Relaxed structures: Li2HfMoO6

In Li2HfMoO6, every Hf atom was replaced by Ti, Zr or Sn. Each began in the structure of Li2HfMoO6, and the atoms and the lattice relaxed within its symmetry.

Li2SnMoO6 (R3), relaxed in PBE (VASP):
{"group": "R3", "cell": {"a": 5.187, "c": 13.795}, "sites": [["Li", "3a", 0, 0, 0.2853], ["Li", "3a", 0, 0, 0.7715], ["Mo", "3a", 0, 0, 0.4936], ["O", "9b", 0.0068, 0.6287, 0.2305], ["O", "9b", 0.0468, 0.3617, 0.0686], ["Sn", "3a", 0, 0, 0.9958]]}

Li2TiMoO6 (R3), held on the lattice of Li2HfMoO6, relaxed in PBE (VASP):
{"group": "R3", "cell": {"a": 5.204, "c": 13.928}, "sites": [["Li", "3a", 0, 0, 0.2271], ["Li", "3a", 0, 0, 0.7085], ["Mo", "3a", 0, 0, 0.4997], ["O", "9b", 0.0098, 0.3925, 0.27], ["O", "9b", 0.0573, 0.7201, 0.1058], ["Ti", "3a", 0, 0, 0.9937]]}
